Relaxed structures: NbTi3C2Si2

One point defect at a time was put into NbTi3C2Si2: Ti vacancy (site 1 of 3); Si-on-Nb antisite. The perfect cell has 32 atoms. Its lattice was held, and the atoms relaxed.

A neutral Ti vacancy (site 1 of 3) in NbTi3C2Si2 (Pmm2), 32-atom cell, relaxed in PBEsol (GPAW):
{"group": "Fmm2", "cell": {"a": 11.295, "b": 11.829, "c": 12.937}, "sites": [["C", "16e", 0.1269, 0.123, 0.3183], ["C", "16e", 0.1314, 0.1395, 0.8251], ["Nb", "16e", 0.2473, 0.1226, 0.4498], ["Si", "8d", 0.1085, 0, 0.5854], ["Si", "8d", 0.1144, 0, 0.0844], ["Si", "16e", 0.1113, 0.2442, 0.0782], ["Ti", "4a", 0, 0, 0.2599], ["Ti", "8b", 0.25, 0.25, 0.2511], ["Ti", "8c", 0, 0.1149, 0.9296], ["Ti", "8c", 0, 0.1255, 0.4373], ["Ti", "8c", 0, 0.2431, 0.757], ["Ti", "8d", 0.2321, 0, 0.759]]}

A neutral Si-on-Nb antisite in NbTi3C2Si2 (Pmm2), 32-atom cell, relaxed in PBEsol (GPAW):
{"group": "Fmm2", "cell": {"a": 11.295, "b": 11.829, "c": 12.937}, "sites": [["C", "8d", 0.1238, 0, 0.1745], ["C", "8d", 0.1295, 0, 0.7094], ["C", "16e", 0.125, 0.2461, 0.1935], ["Nb", "4a", 0, 0, 0.8353], ["Nb", "8c", 0, 0.2264, 0.3216], ["Si", "4a", 0, 0, 0.2834], ["Si", "16e", 0.1294, 0.1398, 0.466], ["Si", "16e", 0.1365, 0.1362, 0.9528], ["Ti", "8b", 0.25, 0.25, 0.3113], ["Ti", "8c", 0, 0.1257, 0.6481], ["Ti", "8c", 0, 0.1267, 0.1193], ["Ti", "8d", 0.2315, 0, 0.3203], ["Ti", "16e", 0.2483, 0.1234, 0.6338]]}
